Relaxed structures from a DFT study of interstitial Al in GaP (F-43m)

They can include metastable forms and reference structures, such as a clean host or a free molecule. Learned potentials proposed many of the starting structures, and made any amorphous part.

A periodic cell (AlGa64P64, charge +3), relaxed in r2SCAN:
129
Lattice="-10.904 0 10.904 0 10.904 10.904 -10.904 10.904 0" pbc="T T T"
Ga -2.726 2.725 0.012
Ga -0.088 0.092 0.088
Ga -5.364 5.369 0.088
Ga -8.175 8.185 0.158
Ga -2.725 0.01 2.726
Ga -5.439 2.726 2.725
Ga -0.012 2.725 2.726
Ga -2.726 5.438 2.726
Ga -8.172 5.452 2.752
Ga -10.905 8.185 2.752
Ga -5.449 8.175 2.755
Ga -8.182 10.91 2.755
P -4.091 4.091 4.093
P -6.816 6.818 4.099
P -9.538 9.54 4.098
P -12.264 12.263 4.092
Ga -5.364 0.093 5.363
Ga -2.725 2.725 5.441
Ga -8.173 2.757 5.447
Ga -0.088 5.369 5.363
Ga -13.604 8.185 5.449
Ga -2.754 8.175 5.448
Ga -10.897 5.464 5.459
Ga -5.453 5.455 5.454
Ga -8.178 8.179 5.462
Ga -10.902 10.902 5.454
Ga -5.462 10.898 5.461
Ga -8.184 13.607 5.45
P -6.816 4.099 6.816
P -9.538 6.819 6.818
P -4.097 6.818 6.816
P -12.258 9.54 6.817
P -6.818 9.539 6.819
P -14.984 12.276 6.835
P -9.539 12.259 6.816
P -12.274 14.986 6.832
Ga -8.179 0.166 8.177
Ga -10.908 2.757 8.182
Ga -5.447 2.756 8.174
Ga -13.604 5.452 8.184
Ga -8.178 5.464 8.178
Ga -2.751 5.452 8.172
Ga -16.197 8.185 8.18
Ga -10.894 8.18 8.178
Ga -5.461 8.179 8.178
Ga -0.159 8.186 8.174
Ga -13.602 10.91 8.173
Ga -8.178 10.896 8.178
Ga -2.754 10.91 8.182
Ga -10.905 13.607 8.172
Ga -5.45 13.606 8.184
Ga -8.177 16.203 8.177
P -9.539 4.099 9.539
P -12.258 6.818 9.54
P -6.817 6.819 9.538
P -9.537 9.539 9.538
P -4.097 9.54 9.539
P -12.264 12.27 9.548
P -6.816 12.259 9.539
P -14.992 14.997 9.548
P -14.962 9.569 9.569
P -17.692 12.299 9.567
P -9.563 14.967 9.564
P -12.293 17.698 9.562
Ga -8.182 2.756 10.908
Ga -10.902 5.455 10.902
Ga -5.459 5.463 10.897
Ga -13.601 8.174 10.907
Ga -8.178 8.179 10.894
Ga -2.751 8.185 10.905
Ga -16.342 10.921 10.918
Ga -10.895 10.898 10.894
Ga -5.454 10.903 10.901
Ga -13.628 13.634 10.902
Ga -8.171 13.606 10.905
Ga -10.914 16.349 10.914
P -12.263 4.091 12.264
P -14.983 6.837 12.277
P -9.54 6.818 12.258
P -6.817 9.54 12.258
P -17.691 9.569 12.298
P -12.266 9.552 12.265
P -20.424 12.276 12.276
P -14.986 12.278 12.274
P -9.548 12.27 12.264
P -4.091 12.263 12.264
P -17.711 14.997 12.267
P -12.272 14.992 12.271
P -6.832 14.986 12.275
P -14.993 17.715 12.266
P -9.562 17.698 12.294
P -12.273 20.428 12.274
Ga -8.184 5.452 13.604
Ga -10.907 8.175 13.601
Ga -5.449 8.185 13.604
Ga -13.63 10.907 13.629
Ga -8.173 10.91 13.6
Ga -16.357 13.634 13.631
Ga -10.903 13.635 13.627
Ga -13.63 16.361 13.629
P -12.276 6.837 14.983
P -14.994 9.552 14.994
P -9.569 9.571 14.961
P -17.711 12.269 14.995
P -12.275 12.28 14.984
P -6.836 12.277 14.984
P -20.427 14.986 14.985
P -14.988 14.992 14.987
P -9.549 14.998 14.992
P -17.697 17.698 14.965
P -12.266 17.715 14.993
P -14.985 20.428 14.986
Ga -8.18 8.186 16.196
Ga -10.919 10.923 16.34
Ga -16.345 16.349 16.344
Ga -13.632 13.635 16.357
P -12.297 9.571 17.689
P -14.995 12.269 17.711
P -9.568 12.3 17.691
P -17.695 14.966 17.695
P -12.267 14.998 17.711
P -20.444 17.72 17.718
P -14.965 17.698 17.697
P -17.718 20.447 17.719
Al -19.082 19.091 19.081
P -12.275 12.277 20.424
P -14.984 14.986 20.427
P -17.717 17.719 20.445
P -20.445 20.447 20.445

A periodic cell (AlGa64P64, charge +1), relaxed in r2SCAN:
129
Lattice="-10.904 0 10.904 0 10.904 10.904 -10.904 10.904 0" pbc="T T T"
Ga -0.003 0.002 0.004
Ga -2.724 2.724 0
Ga 0 2.724 2.724
Ga -2.722 5.445 2.724
Ga -5.46 8.184 2.73
Ga -8.18 10.905 2.726
Ga -5.427 2.708 2.752
Ga -8.197 5.487 2.761
P -4.092 4.094 4.094
P -6.818 6.827 4.105
P -9.542 9.537 4.085
P -12.271 12.265 4.085
Ga -2.75 2.708 5.429
Ga -10.916 10.893 5.431
Ga -8.181 2.724 5.457
Ga -5.459 5.452 5.46
Ga -8.19 8.175 5.45
Ga -2.729 8.184 5.46
P -12.351 15.078 6.742
P -6.818 4.086 6.819
P -9.541 6.808 6.814
P -4.102 6.826 6.818
P -12.266 9.534 6.811
P -6.786 9.514 6.788
P -14.997 12.265 6.817
P -9.542 12.275 6.77
Ga -11.01 13.743 8.035
Al -8.131 10.853 8.129
Ga -8.18 0.001 8.18
Ga -10.907 2.728 8.181
Ga -5.457 2.724 8.181
Ga -8.18 5.45 8.181
Ga -2.759 5.485 8.198
Ga -10.922 8.15 8.169
Ga -5.449 8.174 8.19
Ga -13.644 10.882 8.161
Ga -2.725 10.906 8.18
P -9.541 4.088 9.541
P -12.273 6.805 9.543
P -6.814 6.808 9.542
P -14.998 9.539 9.541
P -4.085 9.539 9.541
P -17.722 12.267 9.545
P -12.294 12.261 9.546
P -6.771 12.277 9.543
P -15.001 14.994 9.544
P -9.538 15.019 9.541
P -12.27 17.726 9.545
P -9.556 9.493 9.554
Ga -9.6 12.293 9.616
Ga -8.181 2.728 10.908
Ga -10.904 5.447 10.904
Ga -16.329 5.479 10.89
Ga -13.662 8.146 10.89
Ga -19.084 8.182 10.903
Ga -8.169 8.152 10.921
Ga -2.731 8.18 10.912
Ga -16.36 10.905 10.904
Ga -5.432 10.894 10.916
Ga -13.648 13.643 10.92
Ga -16.359 16.358 10.913
Ga -10.918 16.371 10.918
Ga -11.037 10.745 11.032
Ga -8.03 13.752 11.015
P -12.267 4.085 12.267
P -14.997 6.815 12.281
P -9.542 6.806 12.273
P -17.721 9.542 12.268
P -6.811 9.535 12.266
P -20.445 12.266 12.269
P -15.001 12.268 12.271
P -9.545 12.263 12.294
P -4.084 12.264 12.272
P -17.72 14.992 12.269
P -12.271 14.995 12.272
P -14.995 17.719 12.271
P -9.544 17.726 12.27
P -12.268 20.443 12.269
P -12.367 9.451 12.366
P -6.736 15.082 12.355
Ga -8.161 10.883 13.643
Ga -16.358 13.636 13.634
Ga -10.921 13.644 13.649
Ga -19.076 16.356 13.632
Ga -13.636 16.36 13.635
Ga -16.355 19.08 13.634
Ga -10.912 19.083 13.634
Ga -13.631 21.801 13.632
Ga -10.889 8.146 13.662
Ga -13.671 10.918 13.671
P -12.278 6.815 14.999
P -15.01 9.54 15.011
P -9.541 9.539 14.998
P -17.717 12.267 14.986
P -12.271 12.269 15.002
P -6.816 12.265 14.997
P -20.446 14.997 14.987
P -14.993 14.995 14.994
P -9.544 14.994 15.002
P -17.718 17.72 14.994
P -12.27 17.718 14.995
P -14.995 20.443 14.995
Ga -10.89 5.477 16.332
Ga -19.069 13.646 16.329
Ga -16.354 10.915 16.355
Ga -10.904 10.905 16.36
Ga -13.634 13.636 16.359
Ga -16.353 16.36 16.354
Ga -10.912 16.358 16.36
Ga -19.077 19.082 16.357
Ga -13.634 19.079 16.354
Ga -16.357 21.801 16.357
P -12.266 9.542 17.722
P -14.986 12.267 17.718
P -9.544 12.267 17.722
P -17.712 14.992 17.713
P -12.268 14.992 17.721
P -20.444 17.723 17.72
P -14.994 17.719 17.719
P -17.721 20.446 17.721
Ga -10.903 8.182 19.084
Ga -16.328 13.646 19.07
Ga -19.062 16.371 19.063
Ga -13.631 16.356 19.077
Ga -16.357 19.082 19.077
P -12.267 12.265 20.446
P -14.985 14.997 20.446
P -17.719 17.723 20.444
P -20.447 20.447 20.448

A periodic cell (AlGa64P64, charge -1), relaxed in r2SCAN:
129
Lattice="-10.904 0 10.904 0 10.904 10.904 -10.904 10.904 0" pbc="T T T"
Ga -2.711 2.72 0.008
Ga -10.901 10.901 0.002
Ga -2.723 0 2.723
Ga -2.711 5.42 2.736
Ga -5.437 8.147 2.718
Ga -10.899 8.179 2.73
Ga -10.858 13.624 2.767
P -4.089 4.063 4.091
P -6.809 6.788 4.078
P -9.527 9.538 4.084
P -12.259 12.258 4.096
Ga -8.179 8.144 5.424
Ga -5.446 5.439 5.452
Ga -10.902 5.451 5.455
Ga -2.691 8.137 5.455
Ga -13.618 8.18 5.456
Ga -16.353 10.9 5.455
Ga -10.909 10.871 5.452
Ga -13.625 13.618 5.459
Ga -10.861 16.294 5.463
P -6.751 9.446 6.735
P -6.812 4.08 6.817
P -9.538 6.809 6.813
P -4.079 6.796 6.817
P -12.263 9.53 6.828
P -14.99 12.257 6.822
P -9.613 12.31 6.782
P -12.277 14.985 6.826
Al -7.316 11.623 7.28
Ga -10.901 2.726 8.177
Ga -8.175 5.45 8.178
Ga -13.614 5.457 8.184
Ga -10.915 8.149 8.188
Ga -5.437 8.156 8.176
Ga -19.078 10.896 8.181
Ga -13.634 10.896 8.193
Ga -16.352 13.625 8.183
Ga -10.961 13.629 8.248
Ga -13.627 16.351 8.179
Ga -10.898 19.072 8.18
Ga -9.19 11.701 9.172
P -9.535 4.084 9.543
P -6.813 6.813 9.541
P -14.991 9.52 9.548
P -4.083 9.534 9.527
P -17.714 12.257 9.545
P -6.731 12.336 9.526
P -14.99 14.989 9.545
P -9.554 15.031 9.541
P -12.27 17.721 9.545
P -12.267 6.794 9.553
P -9.621 9.43 9.629
P -12.303 12.234 9.599
Ga -10.899 5.437 10.918
Ga -5.451 5.453 10.901
Ga -13.649 8.138 10.915
Ga -8.181 8.146 10.933
Ga -2.729 8.179 10.901
Ga -16.35 10.89 10.908
Ga -5.447 10.887 10.885
Ga -19.075 13.627 10.907
Ga -13.643 13.618 10.92
Ga -8.252 13.6 10.899
Ga -5.456 16.329 10.912
Ga -10.904 16.371 10.912
Ga -8.171 19.068 10.906
Ga -10.995 10.806 11.008
P -12.24 4.056 12.289
P -14.992 6.768 12.274
P -9.529 6.778 12.296
P -17.706 9.514 12.264
P -12.324 9.459 12.344
P -6.818 9.546 12.261
P -9.584 12.236 12.308
P -20.436 12.259 12.267
P -14.981 12.251 12.263
P -4.094 12.261 12.259
P -17.713 14.995 12.262
P -12.263 14.99 12.27
P -6.833 14.968 12.257
P -14.991 17.72 12.265
P -9.537 17.718 12.278
P -12.265 20.44 12.266
Ga -5.449 8.186 13.623
Ga -19.058 10.896 13.608
Ga -13.629 10.889 13.642
Ga -8.186 10.901 13.642
Ga -16.331 13.622 13.586
Ga -5.46 13.624 13.622
Ga -8.168 16.341 13.622
Ga -13.625 16.354 13.629
Ga -10.898 8.128 13.665
Ga -10.911 13.622 13.652
Ga -19.081 16.322 13.661
P -17.641 12.229 14.917
P -12.239 6.753 15.021
P -14.936 9.478 14.961
P -9.536 9.523 15.001
P -12.264 12.258 14.999
P -6.814 12.261 14.997
P -14.985 14.989 14.986
P -9.539 14.993 14.997
P -17.71 17.724 14.983
P -12.262 17.719 14.994
P -14.987 20.446 14.994
P -20.363 14.926 15.052
Ga -16.29 10.843 16.284
Ga -13.616 13.621 16.35
Ga -16.332 16.387 16.344
Ga -10.899 10.894 16.356
Ga -18.885 13.534 16.42
Ga -8.179 13.626 16.357
Ga -19.075 19.07 16.36
P -12.256 9.527 17.72
P -14.972 12.247 17.683
P -9.538 12.259 17.722
P -12.263 14.991 17.718
P -17.664 15.056 17.734
P -20.441 17.71 17.719
P -14.972 17.725 17.719
P -17.713 20.437 17.723
Ga -16.269 13.674 19.039
Ga -13.621 10.905 19.068
Ga -19.072 16.372 19.086
Ga -16.35 19.07 19.085
P -12.261 12.261 20.441
P -14.95 15.012 20.459
P -17.707 17.711 20.455
P -20.44 20.437 20.45

A periodic cell (AlGa64P64, atomic moments summing to 0.4 μB), relaxed in r2SCAN:
129
Lattice="-10.904 0 10.904 0 10.904 10.904 -10.904 10.904 0" pbc="T T T"
Ga -2.731 5.427 2.731
Ga -5.462 8.158 2.718
Ga -10.902 13.62 2.724
P -4.093 4.064 4.094
P -6.818 6.786 4.08
P -9.535 9.526 4.078
P -12.265 12.259 4.09
Ga -8.201 8.13 5.421
Ga -10.905 10.871 5.43
Ga -5.453 5.435 5.453
Ga -13.629 8.178 5.452
Ga -2.719 8.158 5.461
Ga -13.63 13.615 5.458
Ga -10.904 16.334 5.466
P -6.728 9.405 6.725
P -9.548 12.313 6.729
P -6.818 4.08 6.818
P -9.549 6.802 6.819
P -4.08 6.787 6.818
P -12.266 9.539 6.821
P -14.998 12.259 6.819
P -12.274 14.976 6.824
Al -7.419 11.463 7.42
Ga -8.18 5.444 8.18
Ga -5.421 8.132 8.2
Ga -10.929 8.151 8.181
Ga -13.644 10.896 8.186
Ga -16.359 13.624 8.182
Ga -10.929 13.637 8.238
Ga -13.627 16.342 8.181
Ga -10.904 19.073 8.182
Ga -9.267 11.757 9.266
P -9.543 4.08 9.542
P -12.281 6.793 9.545
P -6.82 6.804 9.548
P -15.002 9.525 9.544
P -4.079 9.528 9.535
P -17.723 12.26 9.543
P -6.733 12.321 9.549
P -14.998 14.988 9.544
P -12.277 17.718 9.543
P -9.628 9.439 9.62
P -12.302 12.23 9.587
P -9.55 15.039 9.553
Ga -10.907 5.441 10.907
Ga -13.669 8.132 10.905
Ga -8.184 8.157 10.923
Ga -16.362 10.894 10.904
Ga -5.433 10.874 10.902
Ga -19.083 13.626 10.906
Ga -13.654 13.622 10.919
Ga -8.235 13.641 10.934
Ga -2.725 13.62 10.902
Ga -5.465 16.335 10.903
Ga -16.358 16.351 10.909
Ga -10.918 16.376 10.917
Ga -13.632 19.076 10.909
Ga -8.183 19.073 10.902
Ga -10.907 21.801 10.905
Ga -11.029 10.783 11.028
P -12.268 4.072 12.268
P -15.014 6.775 12.274
P -9.545 6.796 12.28
P -17.724 9.528 12.264
P -6.822 9.541 12.263
P -9.587 12.231 12.301
P -20.445 12.258 12.266
P -15.002 12.254 12.273
P -4.092 12.259 12.264
P -17.719 14.986 12.27
P -12.27 14.985 12.27
P -6.821 14.98 12.275
P -14.995 17.715 12.271
P -9.544 17.718 12.276
P -12.27 20.439 12.269
P -12.356 9.447 12.354
Ga -8.177 5.451 13.627
Ga -5.455 8.179 13.627
Ga -19.078 10.899 13.622
Ga -13.651 10.895 13.649
Ga -8.187 10.896 13.643
Ga -16.352 13.623 13.624
Ga -5.457 13.616 13.63
Ga -13.632 16.35 13.631
Ga -8.182 16.343 13.627
Ga -10.91 19.076 13.631
Ga -13.632 21.801 13.631
Ga -10.906 8.133 13.667
Ga -10.919 13.622 13.653
P -12.274 6.776 15.013
P -14.97 9.496 14.969
P -9.545 9.525 15.001
P -17.699 12.248 14.978
P -12.274 12.254 15.002
P -6.819 12.259 14.997
P -20.45 15.004 14.973
P -14.994 14.988 14.993
P -9.545 14.988 14.998
P -17.718 17.719 14.988
P -12.271 17.715 14.994
P -14.995 20.44 14.993
Ga -16.307 10.859 16.303
Ga -19.042 13.666 16.292
Ga -16.35 16.364 16.349
Ga -10.905 10.895 16.361
Ga -13.626 13.623 16.352
Ga -8.182 13.624 16.359
Ga -10.911 16.35 16.357
Ga -19.082 19.073 16.358
Ga -16.358 21.802 16.357
P -12.265 9.528 17.723
P -14.981 12.247 17.696
P -9.544 12.26 17.723
P -17.712 15.007 17.712
P -12.271 14.986 17.719
P -20.448 17.712 17.717
P -14.989 17.718 17.716
P -17.72 20.437 17.72
Ga -16.292 13.666 19.042
Ga -13.625 10.9 19.075
Ga -10.908 13.626 19.082
Ga -19.081 16.367 19.081
Ga -13.629 16.355 19.08
Ga -16.358 19.073 19.08
Ga -19.083 21.801 19.082
P -12.268 12.258 20.444
P -14.973 15.003 20.449
P -17.718 17.712 20.447
P -20.447 20.439 20.446

A periodic cell (AlGa64P64, charge +2, atomic moments summing to 0.5 μB), relaxed in r2SCAN:
129
Lattice="-10.904 0 10.904 0 10.904 10.904 -10.904 10.904 0" pbc="T T T"
Ga -2.725 2.725 0.005
Ga -0.066 0.058 0.068
Ga -5.39 5.383 0.061
Ga -8.179 8.181 0.144
Ga -2.726 0.007 2.726
Ga -5.447 2.725 2.727
Ga -0.006 2.726 2.724
Ga -8.174 5.448 2.746
Ga -2.726 5.448 2.726
Ga -10.914 8.186 2.747
Ga -5.448 8.174 2.745
Ga -8.186 10.914 2.746
P -4.089 4.09 4.089
P -6.816 6.816 4.094
P -9.54 9.541 4.094
P -12.266 12.267 4.09
Ga -5.384 0.058 5.387
Ga -8.172 2.746 5.444
Ga -2.728 2.726 5.446
Ga -0.061 5.382 5.392
Ga -13.609 8.186 5.442
Ga -2.745 8.173 5.446
Ga -8.185 13.611 5.445
Ga -10.905 5.453 5.451
Ga -5.453 5.453 5.452
Ga -8.179 8.179 5.459
Ga -10.904 10.903 5.453
Ga -5.453 10.905 5.452
P -6.816 4.094 6.816
P -9.543 6.812 6.812
P -4.094 6.816 6.815
P -12.262 9.54 6.816
P -6.812 9.543 6.812
P -14.987 12.274 6.822
P -9.54 12.262 6.816
P -12.276 14.985 6.825
Ga -8.179 0.14 8.177
Ga -10.912 2.746 8.184
Ga -5.445 2.746 8.171
Ga -13.61 5.447 8.182
Ga -2.747 5.447 8.173
Ga -8.178 5.46 8.178
Ga -16.212 8.181 8.177
Ga -10.896 8.179 8.177
Ga -5.46 8.178 8.178
Ga -0.144 8.181 8.177
Ga -13.611 10.914 8.17
Ga -8.178 10.896 8.178
Ga -2.746 10.914 8.185
Ga -10.911 13.611 8.171
Ga -5.446 13.611 8.183
Ga -8.179 16.211 8.177
P -9.541 4.094 9.54
P -12.262 6.817 9.54
P -6.812 6.812 9.543
P -9.544 9.543 9.544
P -4.094 9.541 9.54
P -12.269 12.27 9.546
P -6.816 12.262 9.54
P -14.991 14.991 9.546
P -14.963 9.565 9.56
P -17.699 12.298 9.561
P -9.561 14.962 9.559
P -12.299 17.702 9.561
Ga -8.185 2.746 10.911
Ga -10.904 5.453 10.903
Ga -5.451 5.453 10.905
Ga -13.612 8.174 10.909
Ga -8.178 8.179 10.896
Ga -2.747 8.186 10.913
Ga -16.352 10.911 10.908
Ga -10.904 10.905 10.903
Ga -5.453 10.903 10.903
Ga -13.629 13.632 10.908
Ga -8.172 13.611 10.909
Ga -10.907 16.357 10.906
P -12.267 4.09 12.267
P -14.989 6.828 12.272
P -9.541 6.816 12.261
P -12.269 9.546 12.268
P -6.816 9.541 12.262
P -17.7 9.565 12.297
P -20.438 12.273 12.273
P -14.994 12.267 12.266
P -9.546 12.27 12.268
P -4.09 12.267 12.266
P -17.714 14.991 12.269
P -12.264 14.997 12.263
P -6.827 14.986 12.275
P -14.99 17.714 12.27
P -9.562 17.702 12.299
P -12.277 20.439 12.276
Ga -8.183 5.447 13.609
Ga -10.91 8.173 13.611
Ga -5.443 8.186 13.609
Ga -13.63 10.909 13.629
Ga -8.171 10.914 13.61
Ga -16.352 13.632 13.63
Ga -10.908 13.632 13.629
Ga -13.63 16.352 13.63
P -12.271 6.827 14.989
P -14.991 9.546 14.991
P -9.562 9.565 14.962
P -17.714 12.27 14.991
P -12.267 12.268 14.993
P -6.823 12.272 14.988
P -20.434 14.985 14.984
P -14.996 14.997 14.996
P -9.546 14.991 14.991
P -17.699 17.702 14.961
P -12.27 17.714 14.99
P -14.984 20.439 14.983
Ga -8.179 8.181 16.212
Ga -10.909 10.912 16.351
Ga -13.631 13.633 16.352
Ga -16.354 16.356 16.352
P -12.298 9.565 17.698
P -14.991 12.27 17.714
P -9.562 12.298 17.698
P -17.7 14.962 17.699
P -12.269 14.991 17.714
P -20.454 17.709 17.711
P -14.961 17.702 17.698
P -17.714 20.448 17.714
Al -19.082 19.077 19.082
P -12.272 12.272 20.437
P -14.985 14.985 20.433
P -20.45 20.448 20.45
P -17.709 17.708 20.454

A periodic cell (AlGa64P64, charge -1), relaxed in r2SCAN:
129
Lattice="-10.904 0 10.904 0 10.904 10.904 -10.904 10.904 0" pbc="T T T"
Ga -8.191 8.164 0.105
Al -6.344 6.183 0.898
Ga -2.725 0.001 2.725
Ga -0.008 2.733 2.726
Ga -2.733 5.434 2.731
Ga -5.545 8.169 2.749
Ga -8.19 10.932 2.742
P -4.101 4.087 4.094
P -6.86 6.792 4.128
P -9.542 9.535 4.094
P -12.267 12.269 4.091
Ga -2.728 2.73 5.448
Ga -2.736 8.177 5.445
Ga -5.447 10.897 5.449
Ga -5.465 5.455 5.466
Ga -0.001 5.452 5.454
Ga -8.186 8.168 5.478
Ga -10.904 10.899 5.452
Ga -8.177 13.635 5.462
P -6.815 4.075 6.82
P -9.538 6.804 6.818
P -4.09 6.812 6.818
P -12.265 9.538 6.816
P -6.815 9.543 6.819
P -14.991 12.27 6.808
P -9.542 12.267 6.817
P -12.267 14.99 6.817
Ga -8.175 5.444 8.18
Ga -16.275 8.16 8.161
Ga -10.884 8.168 8.167
Ga -5.453 8.178 8.178
Ga -13.623 10.922 8.173
Ga -8.176 10.904 8.179
Ga -2.721 10.894 8.176
Ga -16.355 13.623 8.18
Ga -10.899 13.632 8.181
Ga -5.446 13.602 8.159
Ga -8.183 16.333 8.188
Ga -13.628 16.355 8.179
Ga -10.892 19.079 8.193
P -9.534 4.074 9.542
P -12.23 6.789 9.495
P -6.813 6.811 9.542
P -9.539 9.54 9.54
P -4.088 9.537 9.543
P -14.977 9.58 9.539
P -17.72 12.261 9.539
P -12.258 12.27 9.541
P -6.815 12.262 9.54
P -14.99 14.989 9.541
P -12.267 17.715 9.545
P -9.546 14.988 9.555
Ga -15.358 6.253 9.909
Ga -13.591 8.175 10.847
Ga -10.895 5.45 10.894
Ga -8.178 8.176 10.902
Ga -16.354 10.921 10.908
Ga -10.905 10.9 10.909
Ga -5.452 10.902 10.905
Ga -19.08 13.621 10.907
Ga -13.629 13.623 10.906
Ga -8.197 13.6 10.904
Ga -2.707 13.605 10.899
Ga -16.354 16.352 10.904
Ga -10.916 16.357 10.921
Ga -13.627 19.081 10.907
Ga -10.898 21.799 10.903
P -12.272 4.091 12.261
P -9.538 6.811 12.266
P -14.967 6.879 12.326
P -12.256 9.535 12.26
P -6.814 9.535 12.268
P -17.73 9.597 12.287
P -9.549 12.248 12.271
P -20.456 12.274 12.272
P -14.986 12.261 12.273
P -4.087 12.263 12.269
P -6.88 14.893 12.33
P -17.717 14.988 12.269
P -12.27 14.979 12.271
P -14.991 17.714 12.268
P -9.578 17.693 12.319
P -12.268 20.445 12.271
Ga -10.906 8.171 13.627
Ga -13.639 10.872 13.627
Ga -8.18 10.893 13.635
Ga -16.355 13.621 13.63
Ga -10.92 13.604 13.636
Ga -13.63 16.348 13.631
Ga -19.081 16.354 13.63
Ga -16.353 19.079 13.632
Ga -10.927 19.072 13.642
Ga -5.45 13.603 13.651
Ga -8.233 16.297 13.693
P -12.272 6.811 14.99
P -15.014 9.53 14.993
P -9.535 9.518 14.996
P -12.27 12.223 14.982
P -6.815 12.247 15.006
P -17.72 12.275 15.007
P -9.579 14.939 15.035
P -20.445 14.994 14.995
P -14.99 14.977 14.99
P -17.716 17.713 14.993
P -12.266 17.708 14.993
P -14.991 20.445 14.992
Ga -13.623 13.593 16.331
Ga -16.345 16.353 16.348
Ga -13.615 19.073 16.335
Ga -10.902 10.878 16.359
Ga -8.18 13.602 16.376
Ga -10.895 16.344 16.35
Ga -19.071 19.074 16.367
Ga -16.359 21.798 16.364
P -12.265 9.517 17.723
P -14.99 12.245 17.706
P -9.521 12.217 17.73
P -12.196 14.917 17.655
P -17.712 14.993 17.726
P -20.44 17.713 17.727
P -14.94 17.689 17.677
P -17.699 20.426 17.725
Ga -13.533 16.263 18.986
Ga -10.871 13.589 19.081
Ga -19.069 21.766 19.1
P -12.251 12.245 20.446
P -14.911 14.887 20.361
P -17.778 17.771 20.425
P -20.438 20.427 20.476

A periodic cell (AlGa27P27, charge +3), relaxed in HSE06:
55
Lattice="-8.178 0 8.178 0 8.178 8.178 -8.178 8.178 0" pbc="T T T"
Ga -0.09 0.089 0.089
Ga -2.661 2.66 0.093
Ga -5.458 5.467 0.164
Ga -2.664 0.086 2.664
Ga -0.089 2.66 2.662
Ga -5.462 2.756 2.758
Ga -8.175 5.461 2.759
Ga -2.76 5.455 2.762
Ga -5.468 8.168 2.765
P -4.109 4.102 4.111
P -6.821 6.812 4.108
P -9.55 9.545 4.142
Ga -5.464 0.165 5.466
Ga -8.174 2.755 5.467
Ga -2.755 2.754 5.462
Ga -10.765 5.466 5.471
Ga -5.466 5.459 5.468
Ga -0.166 5.465 5.461
Ga -8.167 8.166 5.461
Ga -2.759 8.167 5.47
Ga -5.464 10.762 5.464
P -6.821 4.099 6.822
P -4.106 6.814 6.823
P -9.572 12.256 6.849
P -9.532 6.851 6.858
P -6.848 9.532 6.852
P -12.254 9.571 6.856
Ga -5.468 2.755 8.176
Ga -8.168 5.456 8.169
Ga -2.755 5.466 8.176
Ga -10.907 8.2 8.201
Ga -5.46 8.165 8.17
Ga -8.193 10.915 8.195
P -6.857 6.851 9.536
P -9.556 9.564 9.55
P -12.259 12.256 9.536
P -9.551 4.141 9.555
P -12.251 6.851 9.578
P -14.965 9.545 9.557
P -4.143 9.546 9.554
P -6.844 12.258 9.572
P -9.55 14.967 9.557
Ga -5.469 5.465 10.764
Ga -8.204 8.205 10.903
Ga -10.913 10.914 10.912
P -9.572 6.852 12.251
P -12.254 9.533 12.26
P -6.854 9.568 12.254
P -15.006 12.267 12.28
P -9.54 12.255 12.264
P -12.276 14.996 12.279
Al -13.643 13.651 13.644
P -9.555 9.549 14.966
P -12.275 12.263 15.008
P -15.009 14.999 15.011

A periodic cell (AlGa27P27, charge +2, net moment 1 μB), relaxed in HSE06:
55
Lattice="-8.178 0 8.178 0 8.178 8.178 -8.178 8.178 0" pbc="T T T"
Ga -0.074 0.055 0.081
Ga -2.677 2.665 0.074
Ga -5.462 5.468 0.145
Ga -2.671 0.055 2.681
Ga -5.456 2.747 2.749
Ga -0.069 2.663 2.683
Ga -8.18 5.471 2.751
Ga -2.752 5.454 2.753
Ga -5.475 8.178 2.754
P -4.105 4.1 4.108
P -6.821 6.817 4.11
P -9.553 9.544 4.125
Ga -5.467 0.132 5.463
Ga -8.182 2.747 5.473
Ga -2.748 2.747 5.458
Ga -10.787 5.467 5.467
Ga -5.464 5.46 5.467
Ga -0.142 5.469 5.46
Ga -8.177 8.178 5.457
Ga -2.753 8.18 5.476
Ga -5.465 10.785 5.465
P -6.824 4.099 6.825
P -4.105 6.818 6.825
P -6.847 9.532 6.849
P -12.259 9.571 6.848
P -9.575 12.262 6.845
P -9.532 6.851 6.852
Ga -5.472 2.747 8.181
Ga -8.178 5.455 8.177
Ga -2.747 5.471 8.182
Ga -10.91 8.203 8.198
Ga -5.454 8.18 8.178
Ga -8.194 10.921 8.193
P -6.853 6.853 9.531
P -12.263 12.262 9.532
P -9.551 4.126 9.556
P -12.255 6.851 9.578
P -14.983 9.544 9.554
P -4.122 9.543 9.56
P -9.555 9.566 9.553
P -6.844 12.26 9.577
P -9.552 14.984 9.557
Ga -5.471 5.468 10.788
Ga -8.201 8.204 10.907
Ga -10.916 10.921 10.914
P -9.577 6.853 12.256
P -12.26 9.532 12.261
P -6.85 9.572 12.258
P -15.021 12.26 12.265
P -9.531 12.26 12.262
P -12.275 15.004 12.275
Al -13.643 13.637 13.645
P -9.548 9.543 14.987
P -12.26 12.258 15.026
P -15.01 15.004 15.013
